Relaxed structures: Hf4ZrSe10

Biaxial strain was applied to a sheet of Hf4ZrSe10 in its plane. Positive strain is tensile. Only the atoms relaxed in the strained cells.

A sheet of Hf4ZrSe10, relaxed in r2SCAN (VASP):
15
Lattice="3.7798 0 0 -1.8899 16.3393 0 0 0 16.1829" pbc="T T F"
Se 0 5.414 6.533
Se 1.89 8.737 6.534
Se 0 11.991 6.542
Se 1.89 15.25 6.545
Se 1.89 2.169 6.551
Hf 0 3.253 8.098
Zr 1.89 6.533 8.091
Hf 0 9.813 8.085
Hf 1.89 13.073 8.089
Hf 0 16.332 8.094
Se 0 1.075 9.641
Se 1.89 4.329 9.649
Se 0 7.652 9.65
Se 1.89 10.897 9.632
Se 0 14.155 9.638

A sheet of Hf4ZrSe10, relaxed in PBEsol (GPAW):
15
Lattice="3.7261 0 0 -1.8631 16.0766 0 0 0 16.1829" pbc="T T F"
Se 1.863 2.139 6.524
Se 0 5.338 6.515
Se 1.863 8.588 6.514
Se 0 11.795 6.517
Se 1.863 15.006 6.521
Hf 0 3.206 8.096
Zr 1.863 6.428 8.091
Hf 0 9.649 8.087
Hf 1.863 12.861 8.089
Hf 0 16.071 8.094
Se 0 1.06 9.666
Se 1.863 4.268 9.669
Se 0 7.517 9.667
Se 1.863 10.717 9.659
Se 0 13.927 9.662

A sheet of Hf4ZrSe10, +1.2% biaxial strain in its plane, relaxed in r2SCAN (VASP):
15
Lattice="3.8254 0 0 -1.9127 16.5359 0 0 0 16.1829" pbc="T T F"
Se 1.913 2.194 6.57
Se 0 5.478 6.554
Se 1.913 8.843 6.554
Se 0 12.136 6.561
Se 1.913 15.433 6.565
Hf 0 3.291 8.099
Zr 1.913 6.611 8.091
Hf 0 9.932 8.084
Hf 1.913 13.231 8.089
Hf 0 16.528 8.094
Se 0 1.087 9.622
Se 1.913 4.38 9.629
Se 0 7.745 9.629
Se 1.913 11.029 9.613
Se 0 14.326 9.618

A sheet of Hf4ZrSe10, +1.2% biaxial strain in its plane, relaxed in PBEsol (GPAW):
15
Lattice="3.7708 0 0 -1.8854 16.2696 0 0 0 16.1829" pbc="T T F"
Se 1.885 2.164 6.544
Se 0 5.402 6.536
Se 1.885 8.692 6.534
Se 0 11.937 6.537
Se 1.885 15.185 6.541
Hf 0 3.244 8.096
Zr 1.885 6.505 8.091
Hf 0 9.766 8.086
Hf 1.885 13.016 8.089
Hf 0 16.264 8.094
Se 0 1.073 9.646
Se 1.885 4.318 9.649
Se 0 7.608 9.647
Se 1.885 10.846 9.639
Se 0 14.094 9.642

A sheet of Hf4ZrSe10, +2.4% biaxial strain in its plane, relaxed in r2SCAN (VASP):
15
Lattice="3.8707 0 0 -1.9354 16.732 0 0 0 16.1829" pbc="T T F"
Se 1.935 2.219 6.59
Se 0 5.542 6.576
Se 1.935 8.949 6.574
Se 0 12.281 6.581
Se 1.935 15.615 6.585
Hf 0 3.329 8.099
Zr 1.935 6.69 8.091
Hf 0 10.051 8.084
Hf 1.935 13.388 8.089
Hf 0 16.723 8.093
Se 0 1.099 9.602
Se 1.935 4.431 9.608
Se 0 7.838 9.607
Se 1.935 11.161 9.593
Se 0 14.496 9.598

A sheet of Hf4ZrSe10, +2.4% biaxial strain in its plane, relaxed in PBEsol (GPAW):
15
Lattice="3.8156 0 0 -1.9078 16.4625 0 0 0 16.1829" pbc="T T F"
Se 1.908 2.189 6.564
Se 0 5.465 6.557
Se 1.908 8.795 6.555
Se 0 12.079 6.558
Se 1.908 15.365 6.561
Hf 0 3.282 8.097
Zr 1.908 6.582 8.091
Hf 0 9.882 8.086
Hf 1.908 13.17 8.089
Hf 0 16.457 8.094
Se 0 1.085 9.625
Se 1.908 4.369 9.628
Se 0 7.699 9.626
Se 1.908 10.976 9.618
Se 0 14.261 9.622

A sheet of Hf4ZrSe10, +4.8% biaxial strain in its plane, relaxed in r2SCAN (VASP):
15
Lattice="3.9615 0 0 -1.9807 17.1241 0 0 0 16.1829" pbc="T T F"
Se 1.981 2.269 6.631
Se 0 5.67 6.62
Se 1.981 9.162 6.617
Se 0 12.57 6.623
Se 1.981 15.98 6.626
Hf 0 3.404 8.1
Zr 1.981 6.847 8.091
Hf 0 10.29 8.083
Hf 1.981 13.703 8.09
Hf 0 17.115 8.093
Se 0 1.123 9.56
Se 1.981 4.532 9.566
Se 0 8.023 9.563
Se 1.981 11.424 9.552
Se 0 14.837 9.557

A sheet of Hf4ZrSe10, +4.8% biaxial strain in its plane, relaxed in PBEsol (GPAW):
15
Lattice="3.905 0 0 -1.9525 16.8483 0 0 0 16.1829" pbc="T T F"
Se 1.952 2.239 6.607
Se 0 5.592 6.601
Se 1.952 9.003 6.597
Se 0 12.363 6.6
Se 1.952 15.725 6.603
Hf 0 3.358 8.097
Zr 1.952 6.736 8.091
Hf 0 10.115 8.086
Hf 1.952 13.48 8.089
Hf 0 16.842 8.094
Se 0 1.11 9.583
Se 1.952 4.47 9.586
Se 0 7.881 9.581
Se 1.952 11.234 9.576
Se 0 14.596 9.58
